Hf3MoIr2 (Cmmm)

This crystal was built from Ti3MoIr2 (Cmmm) by replacing Ti by Hf.

How was it computed?
Structure relaxed by r2SCAN in our DFT code. Also run on that structure: RPA@r2SCAN (VASP). Relaxed separately: the hybrid HSE06 (our DFT code) and PBEsol (our DFT code).

Computing times, on virtual CPUs of a shared AMD EPYC server
Method | k-points | One run
r2SCAN (our DFT code) | 9×9×12 | 1.7 min on 1 CPU
r2SCAN (VASP) | 9×9×12 | not given
PBEsol (our DFT code) | 9×9×12 | 69 s on 1 CPU
MS2 (VASP) | 9×9×12 | not given
mBEEF (VASP) | 9×9×12 | not given
HSE06 (our DFT code) | 7×7×10 | 45 s on 8 CPUs
RPA@r2SCAN (VASP) | n/a | not given
One run is the wall time to compute the 6-atom cell from scratch, at fixed geometry with those k-points, plus any analysis of its bands, orbitals and charges, which differs between methods. The RPA's time for a cell covers about twenty starts of its program, on the primitive cell and several k-meshes, which count as one run.

The RPA's numerical error is about 5 meV per atom in a crystal with a clear gap and 15 in one without, or at times three times that, so it doesn't resolve smaller differences. HSE06 tends to make a metal's bands too wide and its moments too large, so a GGA is often nearer to measurement. The density of states is a broadened average over interpolated bands, and can be 20% or more from the value at the Fermi level itself.

What does the calculation predict?
Formation energy (eV/atom): r2SCAN gives −0.795, HSE06 gives −0.844, PBEsol gives −0.712, RPA@r2SCAN gives −0.754
Volume per atom (Å³): r2SCAN gives 17.45, HSE06 gives 17.45, PBEsol gives 17.11
Bulk modulus (GPa): HSE06 gives 210, PBEsol gives 212
Density of states at E_F (states/eV per atom): r2SCAN gives 0.39, HSE06 gives 0.31, PBEsol gives 0.43
Shear modulus (GPa): HSE06 gives 101, PBEsol gives 89
Debye temperature from elasticity (K): HSE06 gives 320, PBEsol gives 302
Highest phonon at Γ (cm⁻¹): r2SCAN gives 208, HSE06 gives 211, PBEsol gives 208

It has no band gap in r2SCAN, and the states at the Fermi level are mainly Hf d, Mo d and Ir d. It has none in HSE06 either.

What is known of its stability?
At 0 K, r2SCAN finds no imaginary vibration at the zone centre.

Where are the atoms?
The crystal is orthorhombic, Cmmm (No. 65), with a = 4.576 Å, b = 13.745 Å, c = 3.330 Å. Its sites are Hf 2a (0, 0, 0), 4i (0, 0.3347, 0); Mo 2c (0, 1/2, 1/2); Ir 4j (0, 0.1686, 1/2).